Ag7CuAu (Cm)

Ag7CuAu was modelled from Ag7Cu2 (C2/m) by replacing 50% of the Cu by Au in an ordered pattern.

How was it computed?
Structure relaxed by r2SCAN in our DFT code. Relaxed separately: the hybrid HSE06 (our DFT code), PBEsol (our DFT code) and the machine-learned potential PET-OMat-S.

Computing times, on virtual CPUs of a shared AMD EPYC server
Method | k-points | One run
r2SCAN (our DFT code) | 12×12×3 | 3.7 min on 1 CPU
PBEsol (our DFT code) | 12×12×3 | 2.3 min on 1 CPU
MS0 (VASP) | 12×12×3 | not given
r2SCAN+SOC (our DFT code) | 12×12×3 | 2.3 min on 4 CPUs
HISS (our DFT code) | 11×11×3 | 2.2 min on 12 CPUs
HSE06 (our DFT code) | 11×11×3 | 2.3 min on 12 CPUs
PET-OMat-S | n/a | under 1 s on 1 CPU
One run is the wall time to compute the 9-atom cell from scratch, at fixed geometry with those k-points, plus any analysis of its bands, orbitals and charges, which differs between methods.

r2SCAN: This metal's shear constants change too much with the k-mesh or smearing to give. HSE06 tends to make a metal's bands too wide and its moments too large, so a GGA is often nearer to measurement. The density of states is a broadened average over interpolated bands, and can be 20% or more from the value at the Fermi level itself.

Where are the atoms?
The crystal is monoclinic (Cm). Its primitive cell in POSCAR format:
Ag7CuAu
1.0
4.8083 -1.4615 0.0115
4.8083 1.4615 0.0115
-4.7222 0 10.6937
Au Cu Ag
1 1 7
Direct
0.318 0.318 0.4526
0.6696 0.6696 0.5556
0.0004 0.0004 0.9962
0.0163 0.0163 0.6597
0.9932 0.9932 0.3468
0.3327 0.3327 0.1143
0.6729 0.6729 0.8855
0.3383 0.3383 0.7644
0.6587 0.6587 0.2248

What is known of its stability?
At 0 K, PBEsol finds no imaginary vibration at the zone centre.

What does the calculation predict?
Property | r2SCAN | HSE06 | PBEsol | PET-OMat-S
Formation energy (eV/atom) | 0.010 | 0.000 | 0.011 | 0.004
Volume per atom (Å³) | 16.72 | 17.09 | 16.15 | 17.22
Bulk modulus (GPa) | 111 | n/a | 127 | 93
Density of states within 0.4 eV of E_F (states/eV per atom) | 0.25 | 0.22 | 0.26 | n/a
Shear modulus (GPa) | n/a | n/a | 32 | 23
Debye temperature from elasticity (K) | n/a | n/a | 221 | 190

It has no band gap in r2SCAN. It has none in HISS or HSE06 either.